Hexagonal SmCo4B from first principles

The starting structure is Materials Project mp-1102597.

Method
VASP relaxed the atoms and the lattice in PBE, with PBE PAW potentials (B, Co, Sm_3), a 520 eV cutoff, Gaussian smearing of 0.1 eV and 6×6×4 k-points along the computed cell's own vectors. The spins are collinear and spin–orbit coupling is left out, so no moment has an orbital part. An atom's moment is the part within a sphere round it, so the atoms' moments needn't add up to the cell's. In a test, such moments on V to Ni lay typically 0.2 to 0.4 μB from measured ordered moments. In a test, a search of spin orders like the one below ended with antiparallel spins for three in four known antiferromagnets, and with parallel ones for seven in eight ferromagnets.

Computing times, on virtual CPUs of a shared server
Method | k-points | Work | Runs | Total CPU time
PBE (VASP) | 6×6×4 | 1 cell of 12 atoms, relaxed | 6 | 6.5 h
A total includes any relaxation, mostly from another method's geometry, and further runs for band edges, spin states, other properties or references, whose cells and meshes can differ.

The 4f electrons of Sm are frozen in the core, as in Sm³⁺, so no computed moment includes theirs. By Hund's rules the free ion has 0.71 μB, from spin and orbit together, and a crystal's field can lower that. The PBE formation energy is against the pure elements, each relaxed by the same method, and has no fitted corrections. In a test on known compounds, such values lay typically 0.05 eV per atom from measured enthalpies, and over 0.18 in one case of ten. It doesn't show whether the crystal is stable against other compounds.

Results
Property | Method and value
Net spin moment of the 12-atom cell, without the 4f electrons of Sm | PBE gives 7.45 μB
Formation energy | PBE gives −0.252 eV/atom
Volume | PBE gives 12.63 Å³ per atom

In PBE the state given has parallel spins, and no gap or one of under 0.1 eV. Its spins started with sizes of 2.5 μB on Co. The crystal was first relaxed from a start with parallel spins, and two other patterns of signs were then tried at that geometry. The first state is the one given. The nearest other had antiparallel spins that cancel, and lay 23 meV per atom of Co above it. An order that wasn't tried may lie lower. The relaxation kept the symmetry of the atoms and their starting spins. Any distortions of under 0.02 Å were then averaged out.

Structure
The crystal is hexagonal (P6/mmm). Its 12-atom cell in JSON:
{"lattice_angstrom": [[5.0653, 0.0, 0.0], [-2.5326, 4.3866, 0.0], [0.0, 0.0, 6.8198]], "species": ["B", "B", "Co", "Co", "Co", "Co", "Co", "Co", "Co", "Co", "Sm", "Sm"], "fractional": [[0.6667, 0.3333, 0.5], [0.3333, 0.6667, 0.5], [0.6667, 0.3333, 0.0], [0.3333, 0.6667, 0.0], [0.5, 0.5, 0.7112], [0.5, 0.0, 0.7112], [0.0, 0.5, 0.7112], [0.5, 0.5, 0.2888], [0.5, 0.0, 0.2888], [0.0, 0.5, 0.2888], [0.0, 0.0, 0.0], [0.0, 0.0, 0.5]]}

Spin moments in μB, without the 4f electrons of Sm, in the same order of atoms:
PBE: −0.04 −0.04 1.67 1.67 0.80 0.80 0.80 0.80 0.80 0.80 −0.15 −0.15